Relaxed structures: RuAgO4

In RuAgO4, every Ru atom was replaced by Fe or Os. Each began in the structure of RuAgO4, and the atoms and the lattice relaxed within its symmetry.

RuAgO4 (I-4), spin-polarized, relaxed in PBEsol (doubtful):
{"group": "I-4", "cell": {"a": 6.442, "c": 4.879}, "sites": [["Ag", "2a", 0, 0, 0], ["O", "8g", 0.1194, 0.3144, 0.9572], ["Ru", "2d", 0, 0.5, 0.75]]}

RuAgO4 (I-4), spin-polarized, relaxed in r2SCAN (doubtful: it relaxed to a cell whose proportions differ from the given one's by over 8%):
{"group": "I-4", "cell": {"a": 6.544, "c": 4.573}, "sites": [["Ag", "2a", 0, 0, 0], ["O", "8g", 0.1164, 0.3179, 0.9714], ["Ru", "2d", 0, 0.5, 0.75]]}

FeAgO4 (I-4), spin-polarized, relaxed in r2SCAN:
{"group": "I-4", "cell": {"a": 6.085, "c": 4.54}, "sites": [["Ag", "2a", 0, 0, 0], ["Fe", "2d", 0, 0.5, 0.75], ["O", "8g", 0.1261, 0.3201, 0.9593]]}

OsAgO4 (I-4), spin-polarized, relaxed in PBEsol (doubtful):
{"group": "I-4", "cell": {"a": 6.49, "c": 5.566}, "sites": [["Ag", "2a", 0, 0, 0], ["O", "8g", 0.121, 0.6837, 0.067], ["Os", "2c", 0, 0.5, 0.25]]}

OsAgO4 (I-4), spin-polarized, relaxed in r2SCAN (doubtful: it relaxed to a cell whose proportions differ from the given one's by over 8%):
{"group": "I-4", "cell": {"a": 6.611, "c": 4.694}, "sites": [["Ag", "2a", 0, 0, 0], ["O", "8g", 0.1198, 0.3233, 0.9703], ["Os", "2d", 0, 0.5, 0.75]]}

FeAgO4 (I-4), held on the lattice of RuAgO4, spin-polarized, relaxed in PBEsol (doubtful):
{"group": "I-4", "cell": {"a": 6.442, "c": 4.879}, "sites": [["Ag", "2a", 0, 0, 0], ["Fe", "2d", 0, 0.5, 0.75], ["O", "8g", 0.0906, 0.3125, 0.9422]]}

FeAgO4 (I-4), held on the lattice of RuAgO4, spin-polarized, relaxed in r2SCAN (doubtful: it relaxed to a cell whose proportions differ from the given one's by over 8%):
{"group": "I-4", "cell": {"a": 6.545, "c": 4.573}, "sites": [["Ag", "2a", 0, 0, 0], ["Fe", "2d", 0, 0.5, 0.75], ["O", "8g", 0.0866, 0.315, 0.9561]]}
